Relaxed structures: NiO

Biaxial strain was applied to NiO in the (110) plane. Positive strain is tensile. The atoms and the rest of the lattice relaxed, so that the only stress is the imposed one.

NiO (Fm-3m), -1.6% biaxial strain in the (110) plane, spin-polarized, not the ground state, relaxed in PBE (GPAW):
{"group": "Immm", "cell": {"a": 2.933, "b": 3.035, "c": 4.148}, "sites": [["Ni", "2a", 0, 0, 0], ["O", "2c", 0, 0, 0.5]]}

NiO (Fm-3m), -0.8% biaxial strain in the (110) plane, spin-polarized, not the ground state, relaxed in PBE (GPAW):
{"group": "Immm", "cell": {"a": 2.957, "b": 3.006, "c": 4.182}, "sites": [["Ni", "2a", 0, 0, 0], ["O", "2c", 0, 0, 0.5]]}

NiO (Fm-3m), +0.8% biaxial strain in the (110) plane, spin-polarized, not the ground state, relaxed in PBE (GPAW):
{"group": "Immm", "cell": {"a": 2.952, "b": 3.005, "c": 4.249}, "sites": [["Ni", "2a", 0, 0, 0], ["O", "2c", 0, 0, 0.5]]}

NiO (Fm-3m), +1.6% biaxial strain in the (110) plane, spin-polarized, not the ground state, relaxed in PBE (GPAW):
{"group": "Immm", "cell": {"a": 2.926, "b": 3.029, "c": 4.283}, "sites": [["Ni", "2a", 0, 0, 0], ["O", "2c", 0, 0, 0.5]]}

NiO (Fm-3m), +1.6% biaxial strain in the (110) plane, other dimensions held, spin-polarized, not the ground state, relaxed in PBE (GPAW):
{"group": "Immm", "cell": {"a": 2.981, "b": 3.029, "c": 4.283}, "sites": [["Ni", "2a", 0, 0, 0], ["O", "2c", 0, 0, 0.5]]}
